Relaxed structures: Mn3Pt12Ga

The amount of Ir in Mn3Pt12Ga was varied, by putting it in place of one Pt atom (site 3 of 5) in cells of 32 and 16 atoms. In each cell the atoms and the lattice relaxed.

Mn3Pt12Ga (P4/mmm), spin-polarized, relaxed in HSE06 (doubtful):
{"group": "P4/mmm", "cell": {"a": 3.921, "c": 15.609}, "sites": [["Ga", "1b", 0, 0, 0.5], ["Mn", "1a", 0, 0, 0], ["Mn", "2g", 0, 0, 0.2507], ["Pt", "1c", 0.5, 0.5, 0], ["Pt", "1d", 0.5, 0.5, 0.5], ["Pt", "2h", 0.5, 0.5, 0.2515], ["Pt", "4i", 0, 0.5, 0.1256], ["Pt", "4i", 0, 0.5, 0.3769]]}

Mn3Pt12Ga (P4/mmm), spin-polarized, relaxed in HSE03:
{"group": "P4/mmm", "cell": {"a": 3.922, "c": 15.621}, "sites": [["Ga", "1b", 0, 0, 0.5], ["Mn", "1a", 0, 0, 0], ["Mn", "2g", 0, 0, 0.2506], ["Pt", "1c", 0.5, 0.5, 0], ["Pt", "1d", 0.5, 0.5, 0.5], ["Pt", "2h", 0.5, 0.5, 0.2513], ["Pt", "4i", 0, 0.5, 0.1255], ["Pt", "4i", 0, 0.5, 0.3767]]}

Ir substituting for Pt (site 3 of 5) in Mn3Pt12Ga (P4/mmm), 4.17% Ir, spin-polarized, relaxed in PBEsol:
{"group": "I4mm", "cell": {"a": 5.472, "c": 31.046}, "sites": [["Ga", "4b", 0, 0.5, 0.2499], ["Ir", "2a", 0, 0, 0.1248], ["Mn", "4b", 0, 0.5, 0.0001], ["Mn", "4b", 0, 0.5, 0.1249], ["Mn", "4b", 0, 0.5, 0.375], ["Pt", "2a", 0, 0, 0.0001], ["Pt", "2a", 0, 0, 0.2498], ["Pt", "2a", 0, 0, 0.3754], ["Pt", "2a", 0, 0, 0.5004], ["Pt", "2a", 0, 0, 0.6247], ["Pt", "2a", 0, 0, 0.7498], ["Pt", "2a", 0, 0, 0.8752], ["Pt", "8c", 0.2492, 0.2492, 0.063], ["Pt", "8c", 0.2494, 0.2494, 0.1862], ["Pt", "8c", 0.2499, 0.2499, 0.3131], ["Pt", "8c", 0.25, 0.25, 0.4377]]}

Ir substituting for Pt (site 3 of 5) in Mn3Pt12Ga (P4/mmm), 8.33% Ir, spin-polarized, relaxed in PBEsol:
16
Lattice="3.8595 0 0 0 3.8595 0 0 0 15.5506" pbc="T T T"
Mn 0 0 0.005
Pt 1.93 1.93 0.013
Pt 1.93 0 1.975
Pt 0 1.93 1.975
Mn 0 0 3.883
Ir 1.93 1.93 3.877
Pt 1.93 0 5.773
Pt 0 1.93 5.773
Ga 0 0 7.768
Pt 1.93 1.93 7.764
Pt 1.93 0 9.738
Pt 0 1.93 9.738
Mn 0 0 11.664
Pt 1.93 1.93 11.674
Pt 1.93 0 13.618
Pt 0 1.93 13.618

Ir substituting for Pt (site 3 of 5) in Mn3Pt12Ga (P4/mmm), 8.33% Ir, spin-polarized, relaxed in HSE06:
16
Lattice="3.8928 0 0 0 3.8928 0 0 0 15.7217" pbc="T T T"
Mn 0 0 0.012
Pt 1.946 1.946 0.016
Pt 1.946 0 2.019
Pt 0 1.946 2.019
Mn 0 0 3.936
Ir 1.946 1.946 3.944
Pt 1.946 0 5.865
Pt 0 1.946 5.865
Pt 1.946 1.946 7.847
Ga 0 0 7.85
Pt 1.946 0 9.804
Pt 0 1.946 9.804
Mn 0 0 11.783
Pt 1.946 1.946 11.778
Pt 1.946 0 13.756
Pt 0 1.946 13.756

Ir substituting for Pt (site 3 of 5) in Mn3Pt12Ga (P4/mmm), 8.33% Ir, spin-polarized, relaxed in HSE03:
16
Lattice="3.8969 0 0 0 3.8969 0 0 0 15.7163" pbc="T T T"
Mn 0 0 0.011
Pt 1.948 1.948 0.014
Pt 1.948 0 2.016
Pt 0 1.948 2.016
Mn 0 0 3.935
Ir 1.948 1.948 3.941
Pt 1.948 0 5.863
Pt 0 1.948 5.863
Ga 0 0 7.849
Pt 1.948 1.948 7.845
Pt 1.948 0 9.802
Pt 0 1.948 9.802
Mn 0 0 11.779
Pt 1.948 1.948 11.774
Pt 1.948 0 13.751
Pt 0 1.948 13.751
